Computed properties of NbNi6Si (P-6m2)

NbNi6Si was built from NbNi6Ga (P-6m2) by replacing Ga by Si.

Our DFT code relaxed the cell in r2SCAN, with our DFT code's soft PAW datasets, plane waves to 500 eV, Gaussian smearing of 0.1 eV. A copy was also relaxed with PBEsol (our DFT code).

Computing times, on virtual CPUs of a shared AMD EPYC server
Method | k-points | One run
r2SCAN (our DFT code) | 8×8×9 | 69 s on 1 CPU
PBEsol (our DFT code) | 8×8×9 | 53 s on 1 CPU
SCAN+rVV10 (VASP) | 8×8×9 | not given
r2SCAN+rVV10 (VASP) | 8×8×9 | not given
HSE06 (our DFT code) | 7×7×7 | 72 s on 6 CPUs
One run is the wall time to compute the 8-atom cell from scratch, at fixed geometry with those k-points, plus any analysis of its bands, orbitals and charges, which differs between methods.

The properties listed below are for a state with no moment on Ni. The resistivity is only the part that phonons cause in a perfect, ordered crystal, by the Boltzmann equation with harmonic phonons and no thermal expansion. In tests, half of 74 compounds measured 1.1 to 2 times r2SCAN's value, or 1.2 to 2.1 times PBEsol's, in part from their defects. A quarter measured more, carbides often several times as much, and a few about a third less than was computed. The mean over directions is the inverse of the mean conductivity, and is near a polycrystal's value.

data_NbNi6Si
_symmetry_space_group_name_H-M 'P-6m2'
_symmetry_Int_Tables_number 187
_cell_length_a 5.03
_cell_length_b 5.03
_cell_length_c 4.107
_cell_angle_alpha 90
_cell_angle_beta 90
_cell_angle_gamma 120
loop_
_atom_site_label
_atom_site_fract_x
_atom_site_fract_y
_atom_site_fract_z
Ni1 0.1654 0.3309 0
Ni2 0.0112 0.5056 0.5
Si1 0 0 0.5
Nb1 0.6667 0.3333 0

Property | Method and value
Formation energy (eV/atom) | r2SCAN gives −0.263, PBEsol gives −0.340
Volume per atom (Å³) | r2SCAN gives 11.25, PBEsol gives 11.17
Resistivity from phonons at 300 K (mean over directions), in μΩ cm | r2SCAN gives 18.6, PBEsol gives 18.6
Bulk modulus (GPa) | PBEsol gives 234

It has no band gap in r2SCAN, and the states at the Fermi level are mainly Ni d. It has none in HSE06 either.

At 0 K, r2SCAN finds no imaginary vibration in a supercell of 96 atoms.